Relaxed structures: CsGeSbBr6

In CsGeSbBr6, every Br atom was replaced by Cl or I. Each began in the structure of CsGeSbBr6, and the atoms and the lattice relaxed within its symmetry.

CsGeSbBr6 (P312), relaxed in HSE06 (VASP):
{"group": "P312", "cell": {"a": 7.277, "c": 8.224}, "sites": [["Br", "6l", 0.3736, 0.0013, 0.3012], ["Cs", "1a", 0, 0, 0], ["Ge", "1d", "1/3", "2/3", 0.5], ["Sb", "1f", "2/3", "1/3", 0.5]]}

CsGeSbCl6 (P312), unstable to distortion according to a learned potential, relaxed in r2SCAN (VASP):
{"group": "P312", "cell": {"a": 6.908, "c": 7.805}, "sites": [["Cl", "6l", 0.3731, 0.0014, 0.3018], ["Cs", "1a", 0, 0, 0], ["Ge", "1d", "1/3", "2/3", 0.5], ["Sb", "1f", "2/3", "1/3", 0.5]]}

CsGeSbCl6 (P312), unstable to distortion according to a learned potential, relaxed in PBEsol (VASP):
{"group": "P312", "cell": {"a": 6.87, "c": 7.661}, "sites": [["Cl", "6l", 0.3747, 0.0004, 0.2984], ["Cs", "1a", 0, 0, 0], ["Ge", "1d", "1/3", "2/3", 0.5], ["Sb", "1f", "2/3", "1/3", 0.5]]}

CsGeSbCl6 (P312), unstable to distortion according to a learned potential, relaxed in HSE06 (VASP):
{"group": "P312", "cell": {"a": 6.968, "c": 7.776}, "sites": [["Cl", "6l", 0.3777, 0.003, 0.3022], ["Cs", "1a", 0, 0, 0], ["Ge", "1d", "1/3", "2/3", 0.5], ["Sb", "1f", "2/3", "1/3", 0.5]]}

CsGeSbI6 (P312), relaxed in PBEsol (VASP):
{"group": "P312", "cell": {"a": 7.605, "c": 8.697}, "sites": [["Cs", "1a", 0, 0, 0], ["Ge", "1d", "1/3", "2/3", 0.5], ["I", "6l", 0.0042, 0.366, 0.299], ["Sb", "1f", "2/3", "1/3", 0.5]]}

CsGeSbCl6 (P312), held on the lattice of CsGeSbBr6, relaxed in r2SCAN (VASP):
{"group": "P312", "cell": {"a": 7.221, "c": 8.254}, "sites": [["Cl", "6l", 0.3814, 0.004, 0.3171], ["Cs", "1a", 0, 0, 0], ["Ge", "1d", "1/3", "2/3", 0.5], ["Sb", "1f", "2/3", "1/3", 0.5]]}

CsGeSbCl6 (P312), held on the lattice of CsGeSbBr6, relaxed in PBEsol (VASP):
{"group": "P312", "cell": {"a": 7.167, "c": 8.085}, "sites": [["Cl", "6l", 0.3826, 0.0027, 0.3138], ["Cs", "1a", 0, 0, 0], ["Ge", "1d", "1/3", "2/3", 0.5], ["Sb", "1f", "2/3", "1/3", 0.5]]}

CsGeSbCl6 (P312), held on the lattice of CsGeSbBr6, relaxed in HSE06 (VASP):
{"group": "P312", "cell": {"a": 7.279, "c": 8.212}, "sites": [["Cl", "6l", 0.3868, 0.0055, 0.317], ["Cs", "1a", 0, 0, 0], ["Ge", "1d", "1/3", "2/3", 0.5], ["Sb", "1f", "2/3", "1/3", 0.5]]}
